Relaxed structures: YSc2In3N6

One point defect at a time was put into YSc2In3N6: N vacancy (next to 6 In); Sc vacancy; Y vacancy. The perfect cell has 48 atoms. Its lattice was held, and the atoms relaxed.

YSc2In3N6 (P4/mmm), relaxed in r2SCAN:
{"group": "P4/mmm", "cell": {"a": 3.303, "c": 13.865}, "sites": [["In", "1a", 0, 0, 0], ["In", "2h", 0.5, 0.5, 0.1665], ["N", "1b", 0, 0, 0.5], ["N", "1c", 0.5, 0.5, 0], ["N", "2g", 0, 0, 0.1668], ["N", "2h", 0.5, 0.5, 0.3303], ["Sc", "2g", 0, 0, 0.328], ["Y", "1d", 0.5, 0.5, 0.5]]}

YSc2In3N6 (P4/mmm), relaxed in PBEsol:
{"group": "P4/mmm", "cell": {"a": 3.287, "c": 13.811}, "sites": [["In", "1a", 0, 0, 0], ["In", "2h", 0.5, 0.5, 0.1672], ["N", "1b", 0, 0, 0.5], ["N", "1c", 0.5, 0.5, 0], ["N", "2g", 0, 0, 0.1676], ["N", "2h", 0.5, 0.5, 0.3315], ["Sc", "2g", 0, 0, 0.3289], ["Y", "1d", 0.5, 0.5, 0.5]]}

YSc2In3N6 (P4/mmm), relaxed in r2SCAN+rVV10:
{"group": "P4/mmm", "cell": {"a": 3.294, "c": 13.834}, "sites": [["In", "1a", 0, 0, 0], ["In", "2h", 0.5, 0.5, 0.1664], ["N", "1b", 0, 0, 0.5], ["N", "1c", 0.5, 0.5, 0], ["N", "2g", 0, 0, 0.1668], ["N", "2h", 0.5, 0.5, 0.3303], ["Sc", "2g", 0, 0, 0.3281], ["Y", "1d", 0.5, 0.5, 0.5]]}

A neutral N vacancy (next to 6 In) in YSc2In3N6 (P4/mmm), 48-atom cell, relaxed in r2SCAN:
{"group": "I4/mmm", "cell": {"a": 6.606, "c": 27.729}, "sites": [["In", "4e", 0, 0, 0.0842], ["In", "4e", 0, 0, 0.4152], ["In", "8g", 0, 0.5, 0.0839], ["In", "8h", 0.2474, 0.2474, 0], ["N", "2a", 0, 0, 0], ["N", "4c", 0, 0.5, 0], ["N", "4e", 0, 0, 0.1648], ["N", "4e", 0, 0, 0.3347], ["N", "8f", 0.25, 0.25, 0.25], ["N", "8g", 0, 0.5, 0.1651], ["N", "16m", 0.2489, 0.2489, 0.4178], ["Sc", "16m", 0.2497, 0.2497, 0.3346], ["Y", "4d", 0, 0.5, 0.25], ["Y", "4e", 0, 0, 0.2499]]}

A neutral N vacancy (next to 6 In) in YSc2In3N6 (P4/mmm), 48-atom cell, relaxed in PBEsol:
{"group": "I4/mmm", "cell": {"a": 6.574, "c": 27.622}, "sites": [["In", "4e", 0, 0, 0.0846], ["In", "4e", 0, 0, 0.4148], ["In", "8g", 0, 0.5, 0.0843], ["In", "8h", 0.2478, 0.2478, 0], ["N", "2a", 0, 0, 0], ["N", "4c", 0, 0.5, 0], ["N", "4e", 0, 0, 0.1654], ["N", "4e", 0, 0, 0.3341], ["N", "8f", 0.25, 0.25, 0.25], ["N", "8g", 0, 0.5, 0.1656], ["N", "16m", 0.2489, 0.2489, 0.4174], ["Sc", "16m", 0.2498, 0.2498, 0.3342], ["Y", "4d", 0, 0.5, 0.25], ["Y", "4e", 0, 0, 0.2499]]}

A neutral N vacancy (next to 6 In) in YSc2In3N6 (P4/mmm), 48-atom cell, relaxed in r2SCAN+rVV10:
{"group": "I4/mmm", "cell": {"a": 6.588, "c": 27.668}, "sites": [["In", "4e", 0, 0, 0.0846], ["In", "4e", 0, 0, 0.4158], ["In", "8g", 0, 0.5, 0.0838], ["In", "8h", 0.2476, 0.2476, 0.5], ["N", "2b", 0, 0, 0.5], ["N", "4c", 0, 0.5, 0], ["N", "4e", 0, 0, 0.1652], ["N", "4e", 0, 0, 0.3352], ["N", "8f", 0.25, 0.25, 0.25], ["N", "8g", 0, 0.5, 0.165], ["N", "16m", 0.2489, 0.2489, 0.0822], ["Sc", "16m", 0.2497, 0.2497, 0.1654], ["Y", "4d", 0, 0.5, 0.25], ["Y", "4e", 0, 0, 0.2501]]}

A neutral Sc vacancy in YSc2In3N6 (P4/mmm), 48-atom cell, spin-polarized, relaxed in r2SCAN:
{"group": "I4mm", "cell": {"a": 6.606, "c": 27.729}, "sites": [["In", "2a", 0, 0, 0.5009], ["In", "2a", 0, 0, 0.9983], ["In", "4b", 0, 0.5, 0.0004], ["In", "8c", 0.2438, 0.2438, 0.0855], ["In", "8c", 0.2498, 0.2498, 0.4163], ["N", "2a", 0, 0, 0.0763], ["N", "2a", 0, 0, 0.2611], ["N", "2a", 0, 0, 0.4181], ["N", "2a", 0, 0, 0.5815], ["N", "2a", 0, 0, 0.7544], ["N", "2a", 0, 0, 0.9176], ["N", "4b", 0, 0.5, 0.0831], ["N", "4b", 0, 0.5, 0.2504], ["N", "4b", 0, 0.5, 0.417], ["N", "8c", 0.2328, 0.2328, 0.665], ["N", "8c", 0.2483, 0.2483, 0.8352], ["N", "8c", 0.2484, 0.2484, 0.4997], ["Sc", "2a", 0, 0, 0.3353], ["Sc", "2a", 0, 0, 0.6621], ["Sc", "2a", 0, 0, 0.8331], ["Sc", "4b", 0, 0.5, 0.163], ["Sc", "4b", 0, 0.5, 0.3351], ["Y", "8c", 0.2464, 0.2464, 0.2479]]}

A neutral Sc vacancy in YSc2In3N6 (P4/mmm), 48-atom cell, spin-polarized, relaxed in PBEsol:
{"group": "I4mm", "cell": {"a": 6.574, "c": 27.622}, "sites": [["In", "2a", 0, 0, 0.501], ["In", "2a", 0, 0, 0.9983], ["In", "4b", 0, 0.5, 0.0005], ["In", "8c", 0.2441, 0.2441, 0.0859], ["In", "8c", 0.2498, 0.2498, 0.416], ["N", "2a", 0, 0, 0.0765], ["N", "2a", 0, 0, 0.261], ["N", "2a", 0, 0, 0.4178], ["N", "2a", 0, 0, 0.5819], ["N", "2a", 0, 0, 0.7543], ["N", "2a", 0, 0, 0.9172], ["N", "4b", 0, 0.5, 0.0836], ["N", "4b", 0, 0.5, 0.2507], ["N", "4b", 0, 0.5, 0.4165], ["N", "8c", 0.2329, 0.2329, 0.6656], ["N", "8c", 0.2482, 0.2482, 0.8346], ["N", "8c", 0.2484, 0.2484, 0.4997], ["Sc", "2a", 0, 0, 0.335], ["Sc", "2a", 0, 0, 0.6625], ["Sc", "2a", 0, 0, 0.8327], ["Sc", "4b", 0, 0.5, 0.1633], ["Sc", "4b", 0, 0.5, 0.3346], ["Y", "8c", 0.2464, 0.2464, 0.248]]}

A neutral Sc vacancy in YSc2In3N6 (P4/mmm), 48-atom cell, spin-polarized, relaxed in r2SCAN+rVV10:
{"group": "I4mm", "cell": {"a": 6.588, "c": 27.668}, "sites": [["In", "2a", 0, 0, 0.5009], ["In", "2a", 0, 0, 0.9984], ["In", "4b", 0, 0.5, 0.0004], ["In", "8c", 0.2439, 0.2439, 0.0854], ["In", "8c", 0.2498, 0.2498, 0.4163], ["N", "2a", 0, 0, 0.0765], ["N", "2a", 0, 0, 0.2611], ["N", "2a", 0, 0, 0.4181], ["N", "2a", 0, 0, 0.5815], ["N", "2a", 0, 0, 0.7542], ["N", "2a", 0, 0, 0.9176], ["N", "4b", 0, 0.5, 0.0831], ["N", "4b", 0, 0.5, 0.2506], ["N", "4b", 0, 0.5, 0.417], ["N", "8c", 0.2331, 0.2331, 0.665], ["N", "8c", 0.2483, 0.2483, 0.8352], ["N", "8c", 0.2485, 0.2485, 0.4997], ["Sc", "2a", 0, 0, 0.3354], ["Sc", "2a", 0, 0, 0.6622], ["Sc", "2a", 0, 0, 0.8332], ["Sc", "4b", 0, 0.5, 0.163], ["Sc", "4b", 0, 0.5, 0.335], ["Y", "8c", 0.2464, 0.2464, 0.2479]]}

A neutral Y vacancy in YSc2In3N6 (P4/mmm), 48-atom cell, spin-polarized, relaxed in r2SCAN:
{"group": "I4/mmm", "cell": {"a": 6.606, "c": 27.729}, "sites": [["In", "4e", 0, 0, 0.1652], ["In", "4e", 0, 0, 0.3329], ["In", "8f", 0.25, 0.25, 0.25], ["In", "8g", 0, 0.5, 0.166], ["N", "4d", 0, 0.5, 0.25], ["N", "4e", 0, 0, 0.0847], ["N", "4e", 0, 0, 0.2501], ["N", "4e", 0, 0, 0.4129], ["N", "8g", 0, 0.5, 0.0841], ["N", "8h", 0.2401, 0.2401, 0], ["N", "16m", 0.2494, 0.2494, 0.1667], ["Sc", "16m", 0.2447, 0.2447, 0.4164], ["Y", "2a", 0, 0, 0], ["Y", "4c", 0, 0.5, 0]]}

A neutral Y vacancy in YSc2In3N6 (P4/mmm), 48-atom cell, spin-polarized, relaxed in PBEsol (doubtful):
{"group": "I4/mmm", "cell": {"a": 6.574, "c": 27.622}, "sites": [["In", "4e", 0, 0, 0.1644], ["In", "4e", 0, 0, 0.3335], ["In", "8f", 0.25, 0.25, 0.25], ["In", "8g", 0, 0.5, 0.1652], ["N", "4d", 0, 0.5, 0.25], ["N", "4e", 0, 0, 0.084], ["N", "4e", 0, 0, 0.251], ["N", "4e", 0, 0, 0.4129], ["N", "8g", 0, 0.5, 0.0834], ["N", "8h", 0.2414, 0.2414, 0], ["N", "16m", 0.2482, 0.2482, 0.1665], ["Sc", "16m", 0.2443, 0.2443, 0.4174], ["Y", "2a", 0, 0, 0], ["Y", "4c", 0, 0.5, 0]]}

A neutral Y vacancy in YSc2In3N6 (P4/mmm), 48-atom cell, spin-polarized, relaxed in r2SCAN+rVV10 (doubtful):
{"group": "I4/mmm", "cell": {"a": 6.588, "c": 27.668}, "sites": [["In", "4e", 0, 0, 0.1649], ["In", "4e", 0, 0, 0.3329], ["In", "8f", 0.25, 0.25, 0.25], ["In", "8g", 0, 0.5, 0.1657], ["N", "4d", 0, 0.5, 0.25], ["N", "4e", 0, 0, 0.0845], ["N", "4e", 0, 0, 0.2507], ["N", "4e", 0, 0, 0.4122], ["N", "8g", 0, 0.5, 0.084], ["N", "8h", 0.2416, 0.2416, 0], ["N", "16m", 0.2485, 0.2485, 0.1669], ["Sc", "16m", 0.2441, 0.2441, 0.417], ["Y", "2a", 0, 0, 0], ["Y", "4c", 0, 0.5, 0]]}
